Relaxed structures: ScGa2AlN4

One point defect at a time was put into ScGa2AlN4: Sc-on-Al antisite; Al-on-Ga antisite; Al-on-Sc antisite. The perfect cell has 32 atoms. Its lattice was held, and the atoms relaxed.

A neutral Sc-on-Al antisite in ScGa2AlN4 (P-42m), 32-atom cell, relaxed in PBEsol (VASP):
{"group": "I-42m", "cell": {"a": 9.159, "c": 9.031}, "sites": [["Al", "2b", 0, 0, 0.5], ["Al", "4c", 0, 0.5, 0], ["Ga", "16j", 0.0005, 0.2532, 0.7476], ["N", "8i", 0.1171, 0.1171, 0.3726], ["N", "8i", 0.1279, 0.1279, 0.8641], ["N", "16j", 0.1161, 0.3816, 0.1251], ["Sc", "2a", 0, 0, 0], ["Sc", "8i", 0.2472, 0.2472, 0.5006]]}

A neutral Al-on-Ga antisite in ScGa2AlN4 (P-42m), 32-atom cell, relaxed in PBEsol (VASP):
{"group": "I222", "cell": {"a": 9.031, "b": 9.159, "c": 9.159}, "sites": [["Al", "2a", 0, 0, 0], ["Al", "8k", 0.2492, 0.0002, 0.2487], ["Ga", "2b", 0, 0.5, 0.5], ["Ga", "2c", 0, 0, 0.5], ["Ga", "2d", 0, 0.5, 0], ["Ga", "8k", 0.0003, 0.2488, 0.2486], ["N", "8k", 0.1211, 0.1152, 0.1277], ["N", "8k", 0.1233, 0.3811, 0.3678], ["N", "8k", 0.1233, 0.1179, 0.6324], ["N", "8k", 0.1242, 0.3819, 0.8678], ["Sc", "8k", 0.2499, 0.2499, 0.5004]]}

A neutral Al-on-Sc antisite in ScGa2AlN4 (P-42m), 32-atom cell, relaxed in PBEsol (VASP):
{"group": "I-42m", "cell": {"a": 9.159, "c": 9.031}, "sites": [["Al", "2b", 0, 0, 0.5], ["Al", "8i", 0.2474, 0.2474, 0.5012], ["Ga", "16j", 0.0008, 0.2478, 0.748], ["N", "8i", 0.1227, 0.1227, 0.3821], ["N", "8i", 0.1336, 0.1336, 0.8746], ["N", "16j", 0.1312, 0.367, 0.1279], ["Sc", "2a", 0, 0, 0], ["Sc", "4c", 0, 0.5, 0]]}
